Relaxed structures: La2InGa

In La2InGa, one Ga atom in 8 was replaced by Cu, Zn or Sn. All runs used one cell of 32 atoms, in which the atoms and the lattice relaxed.

La2InGa (P4/mmm), relaxed in optPBE-vdW (VASP):
{"group": "P4/mmm", "cell": {"a": 3.858, "c": 7.839}, "sites": [["Ga", "1d", 0.5, 0.5, 0.5], ["In", "1c", 0.5, 0.5, 0], ["La", "2g", 0, 0, 0.2644]]}

La2InGa (P4/mmm), relaxed in HSE06 (our DFT code):
{"group": "P4/mmm", "cell": {"a": 3.849, "c": 7.787}, "sites": [["Ga", "1d", 0.5, 0.5, 0.5], ["In", "1c", 0.5, 0.5, 0], ["La", "2g", 0, 0, 0.2624]]}

Cu substituting for Ga in La2InGa (P4/mmm), 1 in 8, relaxed in r2SCAN (our DFT code):
{"group": "I4/mmm", "cell": {"a": 10.876, "c": 15.556}, "sites": [["Cu", "2a", 0, 0, 0], ["Ga", "2b", 0, 0, 0.5], ["Ga", "4c", 0, 0.5, 0], ["Ga", "8h", 0.2478, 0.2478, 0], ["In", "4d", 0, 0.5, 0.25], ["In", "4e", 0, 0, 0.2484], ["In", "8f", 0.25, 0.25, 0.25], ["La", "16n", 0, 0.2469, 0.1151], ["La", "16n", 0, 0.25, 0.3826]]}

Cu substituting for Ga in La2InGa (P4/mmm), 1 in 8, relaxed in PBEsol (our DFT code):
{"group": "I4/mmm", "cell": {"a": 10.702, "c": 15.294}, "sites": [["Cu", "2a", 0, 0, 0], ["Ga", "2b", 0, 0, 0.5], ["Ga", "4c", 0, 0.5, 0], ["Ga", "8h", 0.2492, 0.2492, 0], ["In", "4d", 0, 0.5, 0.25], ["In", "4e", 0, 0, 0.2494], ["In", "8f", 0.25, 0.25, 0.25], ["La", "16n", 0, 0.246, 0.1142], ["La", "16n", 0, 0.2504, 0.3825]]}

Cu substituting for Ga in La2InGa (P4/mmm), 1 in 8, relaxed in optPBE-vdW (VASP):
{"group": "I4/mmm", "cell": {"a": 10.906, "c": 15.645}, "sites": [["Cu", "2a", 0, 0, 0], ["Ga", "2b", 0, 0, 0.5], ["Ga", "4c", 0, 0.5, 0], ["Ga", "8h", 0.248, 0.248, 0], ["In", "4d", 0, 0.5, 0.25], ["In", "4e", 0, 0, 0.2486], ["In", "8f", 0.25, 0.25, 0.25], ["La", "16n", 0, 0.247, 0.1153], ["La", "16n", 0, 0.2501, 0.3826]]}

Cu substituting for Ga in La2InGa (P4/mmm), 1 in 8, relaxed in HSE06 (our DFT code):
{"group": "I4/mmm", "cell": {"a": 10.897, "c": 15.535}, "sites": [["Cu", "2a", 0, 0, 0], ["Ga", "2b", 0, 0, 0.5], ["Ga", "4c", 0, 0.5, 0], ["Ga", "8h", 0.2471, 0.2471, 0], ["In", "4d", 0, 0.5, 0.25], ["In", "4e", 0, 0, 0.248], ["In", "8f", 0.25, 0.25, 0.25], ["La", "16n", 0, 0.2475, 0.1166], ["La", "16n", 0, 0.2497, 0.3819]]}

Zn substituting for Ga in La2InGa (P4/mmm), 1 in 8, relaxed in r2SCAN (our DFT code):
{"group": "I4/mmm", "cell": {"a": 10.886, "c": 15.586}, "sites": [["Ga", "2b", 0, 0, 0.5], ["Ga", "4c", 0, 0.5, 0], ["Ga", "8h", 0.2469, 0.2469, 0], ["In", "4d", 0, 0.5, 0.25], ["In", "4e", 0, 0, 0.2471], ["In", "8f", 0.25, 0.25, 0.25], ["La", "16n", 0, 0.2486, 0.3831], ["La", "16n", 0, 0.2509, 0.1178], ["Zn", "2a", 0, 0, 0]]}

Zn substituting for Ga in La2InGa (P4/mmm), 1 in 8, relaxed in PBEsol (our DFT code):
{"group": "I4/mmm", "cell": {"a": 10.717, "c": 15.323}, "sites": [["Ga", "2b", 0, 0, 0.5], ["Ga", "4c", 0, 0.5, 0], ["Ga", "8h", 0.2476, 0.2476, 0], ["In", "4d", 0, 0.5, 0.25], ["In", "4e", 0, 0, 0.2479], ["In", "8f", 0.25, 0.25, 0.25], ["La", "16n", 0, 0.249, 0.3834], ["La", "16n", 0, 0.2503, 0.117], ["Zn", "2a", 0, 0, 0]]}

Zn substituting for Ga in La2InGa (P4/mmm), 1 in 8, relaxed in optPBE-vdW (VASP):
{"group": "I4/mmm", "cell": {"a": 10.919, "c": 15.665}, "sites": [["Ga", "2b", 0, 0, 0.5], ["Ga", "4c", 0, 0.5, 0], ["Ga", "8h", 0.2471, 0.2471, 0], ["In", "4d", 0, 0.5, 0.25], ["In", "4e", 0, 0, 0.2474], ["In", "8f", 0.25, 0.25, 0.25], ["La", "16n", 0, 0.2488, 0.3832], ["La", "16n", 0, 0.2508, 0.1176], ["Zn", "2a", 0, 0, 0]]}

Zn substituting for Ga in La2InGa (P4/mmm), 1 in 8, relaxed in HSE06 (our DFT code):
{"group": "I4/mmm", "cell": {"a": 10.902, "c": 15.555}, "sites": [["Ga", "2b", 0, 0, 0.5], ["Ga", "4c", 0, 0.5, 0], ["Ga", "8h", 0.2468, 0.2468, 0], ["In", "4d", 0, 0.5, 0.25], ["In", "4e", 0, 0, 0.247], ["In", "8f", 0.25, 0.25, 0.25], ["La", "16n", 0, 0.2486, 0.3822], ["La", "16n", 0, 0.251, 0.1187], ["Zn", "2a", 0, 0, 0]]}

Sn substituting for Ga in La2InGa (P4/mmm), 1 in 8, relaxed in r2SCAN (our DFT code):
{"group": "I4/mmm", "cell": {"a": 10.915, "c": 15.646}, "sites": [["Ga", "2b", 0, 0, 0.5], ["Ga", "4c", 0, 0.5, 0], ["Ga", "8h", 0.2481, 0.2481, 0.5], ["In", "4d", 0, 0.5, 0.25], ["In", "4e", 0, 0, 0.2506], ["In", "8f", 0.25, 0.25, 0.25], ["La", "16n", 0, 0.2495, 0.3817], ["La", "16n", 0, 0.2539, 0.1199], ["Sn", "2a", 0, 0, 0]]}

Sn substituting for Ga in La2InGa (P4/mmm), 1 in 8, relaxed in PBEsol (our DFT code):
{"group": "I4/mmm", "cell": {"a": 10.74, "c": 15.408}, "sites": [["Ga", "2b", 0, 0, 0.5], ["Ga", "4c", 0, 0.5, 0], ["Ga", "8h", 0.2488, 0.2488, 0.5], ["In", "4d", 0, 0.5, 0.25], ["In", "4e", 0, 0, 0.2504], ["In", "8f", 0.25, 0.25, 0.25], ["La", "16n", 0, 0.2493, 0.3822], ["La", "16n", 0, 0.2543, 0.1199], ["Sn", "2a", 0, 0, 0]]}

Sn substituting for Ga in La2InGa (P4/mmm), 1 in 8, relaxed in optPBE-vdW (VASP):
{"group": "I4/mmm", "cell": {"a": 10.956, "c": 15.699}, "sites": [["Ga", "2b", 0, 0, 0.5], ["Ga", "4c", 0, 0.5, 0], ["Ga", "8h", 0.2481, 0.2481, 0.5], ["In", "4d", 0, 0.5, 0.25], ["In", "4e", 0, 0, 0.2506], ["In", "8f", 0.25, 0.25, 0.25], ["La", "16n", 0, 0.2496, 0.3817], ["La", "16n", 0, 0.2539, 0.1199], ["Sn", "2a", 0, 0, 0]]}

Sn substituting for Ga in La2InGa (P4/mmm), 1 in 8, relaxed in HSE06 (our DFT code):
{"group": "I4/mmm", "cell": {"a": 10.917, "c": 15.618}, "sites": [["Ga", "2b", 0, 0, 0.5], ["Ga", "4c", 0, 0.5, 0], ["Ga", "8h", 0.2479, 0.2479, 0.5], ["In", "4d", 0, 0.5, 0.25], ["In", "4e", 0, 0, 0.2509], ["In", "8f", 0.25, 0.25, 0.25], ["La", "16n", 0, 0.2497, 0.3809], ["La", "16n", 0, 0.2533, 0.1204], ["Sn", "2a", 0, 0, 0]]}
